Relaxed structures: Cd5HgSe6

In Cd5HgSe6, every Se atom was replaced by S or Te. Each began in the structure of Cd5HgSe6, and the atoms and the lattice relaxed within its symmetry.

Cd5HgSe6 (P3m1), relaxed in PBEsol:
{"group": "P3m1", "cell": {"a": 4.308, "c": 21.094}, "sites": [["Cd", "1a", 0, 0, 0.167], ["Cd", "1a", 0, 0, 0.4995], ["Cd", "1c", "2/3", "1/3", 0.0007], ["Cd", "1c", "2/3", "1/3", 0.3333], ["Cd", "1c", "2/3", "1/3", 0.6656], ["Hg", "1a", 0, 0, 0.8338], ["Se", "1a", 0, 0, 0.2922], ["Se", "1a", 0, 0, 0.6246], ["Se", "1a", 0, 0, 0.9597], ["Se", "1c", "2/3", "1/3", 0.1259], ["Se", "1c", "2/3", "1/3", 0.4584], ["Se", "1c", "2/3", "1/3", 0.7909]]}

Cd5HgS6 (P3m1), relaxed in PBEsol:
{"group": "P3m1", "cell": {"a": 4.13, "c": 20.158}, "sites": [["Cd", "1a", 0, 0, 0.1669], ["Cd", "1a", 0, 0, 0.4993], ["Cd", "1c", "2/3", "1/3", 0.0006], ["Cd", "1c", "2/3", "1/3", 0.3331], ["Cd", "1c", "2/3", "1/3", 0.6654], ["Hg", "1a", 0, 0, 0.8338], ["S", "1a", 0, 0, 0.2923], ["S", "1a", 0, 0, 0.6247], ["S", "1a", 0, 0, 0.96], ["S", "1c", "2/3", "1/3", 0.1261], ["S", "1c", "2/3", "1/3", 0.4585], ["S", "1c", "2/3", "1/3", 0.7909]]}

Cd5HgTe6 (P3m1), relaxed in PBEsol:
{"group": "P3m1", "cell": {"a": 4.586, "c": 22.556}, "sites": [["Cd", "1a", 0, 0, 0.167], ["Cd", "1a", 0, 0, 0.5001], ["Cd", "1c", "2/3", "1/3", 0.0004], ["Cd", "1c", "2/3", "1/3", 0.3336], ["Cd", "1c", "2/3", "1/3", 0.6665], ["Hg", "1a", 0, 0, 0.8337], ["Te", "1a", 0, 0, 0.2918], ["Te", "1a", 0, 0, 0.6249], ["Te", "1a", 0, 0, 0.9588], ["Te", "1c", "2/3", "1/3", 0.1253], ["Te", "1c", "2/3", "1/3", 0.4583], ["Te", "1c", "2/3", "1/3", 0.7914]]}

Cd5HgS6 (P3m1), held on the lattice of Cd5HgSe6, relaxed in PBEsol:
{"group": "P3m1", "cell": {"a": 4.308, "c": 21.093}, "sites": [["Cd", "1a", 0, 0, 0.1669], ["Cd", "1a", 0, 0, 0.4994], ["Cd", "1c", "2/3", "1/3", 0.0006], ["Cd", "1c", "2/3", "1/3", 0.3331], ["Cd", "1c", "2/3", "1/3", 0.6655], ["Hg", "1a", 0, 0, 0.8336], ["S", "1a", 0, 0, 0.2923], ["S", "1a", 0, 0, 0.6247], ["S", "1a", 0, 0, 0.96], ["S", "1c", "2/3", "1/3", 0.1261], ["S", "1c", "2/3", "1/3", 0.4585], ["S", "1c", "2/3", "1/3", 0.7911]]}
